Computed properties of Ca2NiCu3Ga4 (P-4m2)

This crystal was modelled from Ca2NiAu3Ga4 (P-4m2) by replacing Au by Cu.

Method
We optimised the atoms and lattice with plane-wave r2SCAN in our DFT code, keeping the symmetry. We then ran the hybrid HSE06 (our DFT code) on the result. For comparison we relaxed it with PBEsol (our DFT code) and the machine-learned potential MACE-MPA-0.

Computing times, on virtual CPUs of a shared AMD EPYC server
Method | k-points | One run
r2SCAN (our DFT code) | 8×8×3 | 70 s on 1 CPU
r2SCAN (GPAW) | 8×8×3 | not given
PBEsol (our DFT code) | 8×8×3 | 48 s on 1 CPU
r2SCAN+rVV10 (our DFT code) | 8×8×3 | 39 s on 1 CPU
HSE06 (our DFT code) | 8×8×3 | 87 s on 6 CPUs
MACE-MPA-0 | n/a | under 1 s on 1 CPU
One run is the wall time to compute the 10-atom cell from scratch, at fixed geometry with those k-points, plus any analysis of its bands, orbitals and charges, which differs between methods.

The properties listed below are for a state with no moment on Ni. HSE06 tends to make a metal's bands too wide and its moments too large, so a GGA is often nearer to measurement. The density of states is a broadened average over interpolated bands, and can be 20% or more from the value at the Fermi level itself.

Structure
The crystal is tetragonal (P-4m2). Its primitive cell in POSCAR format:
Ca2NiCu3Ga4
1.0
0 0 4.063
-4.063 0 0
0 -10.3574 0
Ca Ni Ga Cu
2 1 4 3
Direct
0 0.5 0.2478
0.5 0 0.7522
0 0 0
0.5 0.5 0.5
0 0 0.5
0 0.5 0.8762
0.5 0 0.1238
0.5 0.5 0
0 0.5 0.6383
0.5 0 0.3617

Properties
Property | Method and value
Formation energy (eV/atom) | r2SCAN gives −0.365, PBEsol gives −0.353, MACE-MPA-0 gives −0.348
Volume per atom (Å³) | r2SCAN gives 17.10, PBEsol gives 16.78, MACE-MPA-0 gives 17.81
Bulk modulus (GPa) | MACE-MPA-0 gives 63
Density of states at E_F (states/eV per atom) | r2SCAN gives 0.42, HSE06 gives 0.35, PBEsol gives 0.45
Highest phonon at Γ (cm⁻¹) | PBEsol gives 233, MACE-MPA-0 gives 203

It has no band gap in r2SCAN. It has none in HSE06 either. With 11×11×4 k-points in place of 8×8×3, r2SCAN gives a density of states at E_F of 0.46 states/eV per atom.

Stability
At 0 K, PBEsol finds no imaginary vibration at the zone centre.